MnCoNi2 (Pmmm)

The starting structure is that of NiFe (P4/mmm), with Fe replaced by equal parts of Mn and Co in one ordered arrangement.

Structure relaxed by PBEsol in the program VASP. Also run on that structure: r2SCAN (VASP). Relaxed separately: the machine-learned potential PET-OMat-S.

Computing times, on virtual CPUs of a shared server
Method | k-points | One run
PBEsol (VASP) | 9×9×8 | 3.5 min on 4 CPUs
r2SCAN (VASP) | 9×9×8 | 9.8 min on 16 CPUs
PET-OMat-S | n/a | under 1 s on 1 CPU
One run is the wall time to compute the 8-atom cell from scratch, at fixed geometry with those k-points, plus any analysis of its bands, orbitals and charges, which differs between methods.

The density of states is a broadened average over interpolated bands, and can be 20% or more from the value at the Fermi level itself. The formation energy's elemental references include antiferromagnetic fcc Mn. Bulk MnCoNi2 was computed with one antiparallel order, which can lower its symmetry. At its relaxed geometry under PBEsol, the parallel order ends about 40 meV per magnetic atom higher, and no other order was tried. The k-mesh alone can make changes of about 3% in the density of states, so its trend here is hardly resolved.

The crystal is orthorhombic (Pmmm). Its 8-atom cell in POSCAR format:
MnCoNi2
1.0
-2.4612 -3.505 0
-2.4612 3.505 0
0 0 -4.9393
Mn Co Ni
2 2 4
Direct
0 0 0.5
0.5 0.5 0.5
0 0 0
0.5 0.5 0
0.5 0 0.7554
0.5 0 0.2446
0 0.5 0.7554
0 0.5 0.2446

Property | Method and value
Formation energy (eV/atom) | PBEsol gives 0.004, PET-OMat-S gives −0.019
Volume per atom (Å³) | PBEsol gives 10.65, PET-OMat-S gives 11.37
Bulk modulus (GPa) | PET-OMat-S gives 157
Density of states within 0.4 eV of E_F (states/eV per atom) | PBEsol gives 1.28, r2SCAN gives 0.87

It has no band gap in PBEsol, and the states at the Fermi level are mainly Co d and Ni d.

At 0 K, PET-OMat-S finds no imaginary vibration in a supercell of 64 atoms.